Relaxed structures: V2MoGe6

One point defect at a time was put into V2MoGe6: V vacancy; V-on-Ge antisite (next to 5 Ge, 3 Mo and 2 V). The perfect cell has 36 atoms. Its lattice was held, and the atoms relaxed.

A neutral V vacancy in V2MoGe6 (C222), 36-atom cell, relaxed in r2SCAN:
{"group": "C2", "cell": {"a": 9.609, "b": 13.187, "c": 9.611, "beta": 120.0}, "sites": [["Ge", "4c", 0.073, 0.1716, 0.1554], ["Ge", "4c", 0.0847, 0.1678, 0.6673], ["Ge", "4c", 0.0847, 0.6676, 0.6662], ["Ge", "4c", 0.0865, 0.6676, 0.1664], ["Ge", "4c", 0.158, 0.497, 0.0748], ["Ge", "4c", 0.1663, 0.0008, 0.5821], ["Ge", "4c", 0.1667, 0.001, 0.0842], ["Ge", "4c", 0.168, 0.8312, 0.3334], ["Ge", "4c", 0.1685, 0.3327, 0.3311], ["Ge", "4c", 0.169, 0.5002, 0.5843], ["Ge", "4c", 0.1695, 0.3324, 0.834], ["Ge", "4c", 0.1735, 0.8311, 0.835], ["Mo", "4c", 0.0014, 0.5009, 0.7508], ["Mo", "4c", 0.0019, 0.999, 0.7514], ["V", "2a", 0, 0.8339, 0], ["V", "2b", 0, 0.3336, 0.5], ["V", "2b", 0, 0.8331, 0.5], ["V", "4c", 0.2463, 0.1672, 0.4966], ["V", "4c", 0.248, 0.165, 0.997]]}

A neutral V vacancy in V2MoGe6 (C222), 36-atom cell, relaxed in PBEsol:
{"group": "C2", "cell": {"a": 9.555, "b": 13.154, "c": 9.555, "beta": 120.0}, "sites": [["Ge", "4c", 0.0739, 0.1719, 0.6559], ["Ge", "4c", 0.0842, 0.168, 0.1669], ["Ge", "4c", 0.0845, 0.6677, 0.1659], ["Ge", "4c", 0.0861, 0.6674, 0.6659], ["Ge", "4c", 0.1584, 0.4965, 0.5753], ["Ge", "4c", 0.1661, 0.0008, 0.0822], ["Ge", "4c", 0.1664, 0.0011, 0.584], ["Ge", "4c", 0.1681, 0.8311, 0.8335], ["Ge", "4c", 0.1683, 0.333, 0.8325], ["Ge", "4c", 0.1687, 0.5001, 0.084], ["Ge", "4c", 0.169, 0.3323, 0.3347], ["Ge", "4c", 0.1722, 0.8308, 0.3354], ["Mo", "4c", 0.0013, 0.5009, 0.2505], ["Mo", "4c", 0.0019, 0.9992, 0.2514], ["V", "2a", 0, 0.3339, 0], ["V", "2a", 0, 0.8332, 0], ["V", "2b", 0, 0.8338, 0.5], ["V", "4c", 0.2467, 0.1671, 0.9966], ["V", "4c", 0.2484, 0.1649, 0.4975]]}

A neutral V-on-Ge antisite (next to 5 Ge, 3 Mo and 2 V) in V2MoGe6 (C222), 36-atom cell, relaxed in r2SCAN:
36
Lattice="-4.8047 0 -6.5933 4.8047 0 -6.5933 -4.8047 -8.3232 0" pbc="T T T"
Ge -3.579 -7.623 -10.98
Ge -3.62 -4.857 -10.965
Ge -1.167 -3.46 -10.991
Ge -1.22 -0.673 -10.983
Ge -6.031 -7.623 -8.799
V -3.604 -6.238 -8.776
Ge -1.186 -4.863 -8.816
Ge 1.167 -3.46 -8.789
Ge -3.614 -3.417 -8.818
V -1.197 -2.07 -8.843
Ge -3.536 -0.722 -8.771
Ge 1.22 -0.673 -8.797
Ge -7.207 -7.023 -6.593
Ge -2.402 -6.942 -6.593
Ge -4.815 -5.543 -6.593
Ge 0.01 -5.543 -6.594
Mo -7.207 -4.164 -6.593
Mo -2.402 -4.11 -6.593
Ge -4.764 -2.712 -6.592
Ge -0.041 -2.712 -6.594
V -2.402 -1.568 -6.593
Ge 2.402 -1.393 -6.593
Mo -4.784 -0.012 -6.619
Mo -0.021 -0.012 -6.567
Ge -3.601 -7.647 -4.351
V -6.02 -6.222 -4.394
V -1.201 -6.238 -4.41
Ge -3.619 -4.863 -4.371
Ge -1.191 -3.417 -4.368
V 1.239 -2.09 -4.405
Ge -1.269 -0.722 -4.416
V -3.608 -2.07 -4.344
Ge -6.008 -7.647 -2.242
V -3.589 -6.222 -2.199
Ge -1.185 -4.857 -2.221
V -1.239 -2.09 -2.189

A neutral V-on-Ge antisite (next to 5 Ge, 3 Mo and 2 V) in V2MoGe6 (C222), 36-atom cell, relaxed in PBEsol:
36
Lattice="-4.7775 0 -6.5772 4.7775 0 -6.5772 -4.7775 -8.2746 0" pbc="T T T"
Ge -1.163 -3.436 -10.963
Ge -1.209 -0.674 -10.956
Ge -3.564 -7.572 -10.948
Ge -3.596 -4.831 -10.94
Ge -5.991 -7.572 -8.783
V -3.584 -6.202 -8.753
Ge -1.184 -4.838 -8.794
Ge -3.591 -3.4 -8.799
Ge 1.163 -3.436 -8.769
V -1.196 -2.059 -8.817
Ge -3.514 -0.72 -8.75
Ge 1.209 -0.674 -8.775
Ge -7.166 -6.979 -6.577
Ge -2.389 -6.895 -6.577
Ge -4.787 -5.512 -6.576
Ge 0.01 -5.512 -6.578
Mo -7.166 -4.139 -6.577
Mo -2.389 -4.089 -6.577
Ge -4.733 -2.699 -6.577
Ge -0.044 -2.699 -6.578
V -2.389 -1.54 -6.577
Ge 2.389 -1.388 -6.577
Mo -4.751 -0.014 -6.601
Mo -0.026 -0.014 -6.554
V -5.984 -6.187 -4.386
V -1.194 -6.202 -4.401
Ge -3.594 -4.838 -4.361
Ge -1.186 -3.4 -4.355
V 1.228 -2.076 -4.394
Ge -1.263 -0.72 -4.404
Ge -3.586 -7.599 -4.343
V -3.581 -2.059 -4.338
Ge -5.969 -7.599 -2.235
V -3.571 -6.187 -2.191
Ge -1.182 -4.831 -2.215
V -1.228 -2.076 -2.183
